Relaxed structures: Ge2BiSbTe5

Films of Ge2BiSbTe5 with (010) faces were cut to different thicknesses. Each has the bulk's composition, and bare surfaces. Indices refer to the conventional cell of the ordered crystal (Cm). The in-plane lattice was held at the bulk's, and all atoms relaxed.

The (010) surface of Ge2BiSbTe5 (Cm), 9.3 Å film, relaxed in PBE (VASP):
27
Lattice="9.9287 -0.0001 0 -0.167 9.715 0 0 0 19.1674" pbc="T T F"
Te 0.743 6.994 6.343
Te 2.765 0.884 6.544
Te 6.666 8.697 6.496
Bi 1.892 3.736 6.551
Sb 8.047 5.895 6.583
Te 8.796 3.031 6.746
Te 4.777 4.938 6.708
Ge 4.149 7.599 6.751
Ge -0.014 9.601 6.751
Te 9.855 0.112 9.584
Sb 3.206 1.042 9.584
Te 5.875 2.064 9.584
Ge 9.172 2.894 9.584
Te 1.842 4.074 9.584
Ge 4.969 4.672 9.584
Te 7.673 5.752 9.584
Te 3.674 7.806 9.584
Bi 6.745 8.731 9.584
Te 8.796 3.031 12.422
Ge 4.149 7.599 12.416
Ge -0.014 9.601 12.417
Te 4.777 4.938 12.459
Te 2.765 0.884 12.624
Bi 1.892 3.736 12.616
Sb 8.047 5.895 12.584
Te 6.666 8.697 12.672
Te 0.743 6.994 12.825
